Orthorhombic SrCaNi5Zn5 from first principles

The starting structure is that of CaCu5 (P6/mmm), with half of the Ca replaced by Sr and Cu replaced by equal parts of Ni and Zn in one ordered arrangement.

Method
We optimised the atoms and lattice with plane-wave PBE in VASP, keeping the symmetry. For comparison we relaxed it with the machine-learned potential MACE-MPA-0 and TPSS (VASP).

Computing times, on virtual CPUs of a shared server
Method | k-points | Work | Runs | Total CPU time
PBE (VASP) | 7×7×4 | 6 cells of 12 atoms, relaxed | 31 | 5.9 h
TPSS (VASP) | 7×7×4 | 6 cells of 12 atoms, relaxed | 21 | 11 h
MACE-MPA-0 | n/a | 6 cells of 12 atoms, relaxed, some with phonons and elastic constants | 102 | 1.6 min
This crystal was computed as one of a series. A total includes any relaxation, mostly from another method's geometry, and further runs for band edges, spin states, other properties or references, whose cells and meshes can differ.

The properties listed below are for a state with no moment on Ni. The density of states is a broadened average over interpolated bands, and can be 20% or more from the value at the Fermi level itself.

Structure
The crystal is orthorhombic, Cmm2 (No. 35), with a = 5.319 Å, b = 9.074 Å, c = 7.965 Å. Its sites are Ca 2a (0, 0, 0.991); Ni 4e (0, 0.336, 0.000), 4e (0, 0.338, 0.500), 2b (0, 1/2, 0.752); Zn 4c (1/4, 1/4, 0.248), 2b (0, 1/2, 0.248), 4c (1/4, 1/4, 0.752); Sr 2a (0, 0, 0.508).

Properties
Method | Formation energy (eV/atom) | Volume per atom (Å³) | Bulk modulus (GPa) | Density of states within 0.4 eV of E_F (states/eV per atom)
PBE | −0.245 | 16.02 | n/a | 0.58
MACE-MPA-0 | −0.234 | 16.00 | 80 | n/a
TPSS | n/a | 15.20 | n/a | 0.54

It has no band gap in PBE. RPBE in the program GPAW has no result, as it didn't converge within the allowed steps.

Stability
At 0 K, MACE-MPA-0 finds no imaginary vibration in a supercell of 48 atoms.